Relaxed structures: IrSi

Films of IrSi with (100) faces were cut to different thicknesses. Each has the bulk's composition, and bare surfaces. The in-plane lattice was held at the bulk's, and all atoms relaxed.

The (100) surface of IrSi (Pnma), 5.5 Å film, relaxed in PBEsol (VASP):
8
Lattice="3.2261 0 0 0 6.2806 0 0 0 17.791" pbc="T T F"
Si 2.42 3.504 6.571
Ir 0.807 4.989 7.437
Ir 2.42 1.34 7.483
Si 0.807 2.728 8.549
Si 2.42 5.868 9.242
Ir 0.807 4.481 10.308
Ir 2.42 1.848 10.354
Si 0.807 0.364 11.22

The (100) surface of IrSi (Pnma), 8.3 Å film, relaxed in PBEsol (VASP):
12
Lattice="3.2261 0 0 0 6.2806 0 0 0 20.5603" pbc="T T F"
Si 2.42 3.555 6.642
Ir 2.42 1.343 7.514
Ir 0.807 5.068 7.515
Si 0.807 2.748 8.505
Si 2.42 5.894 9.259
Ir 2.42 1.875 10.292
Ir 0.807 4.405 10.268
Si 0.807 0.387 11.301
Si 2.42 3.533 12.056
Ir 2.42 1.213 13.045
Ir 0.807 4.938 13.046
Si 0.807 2.726 13.919
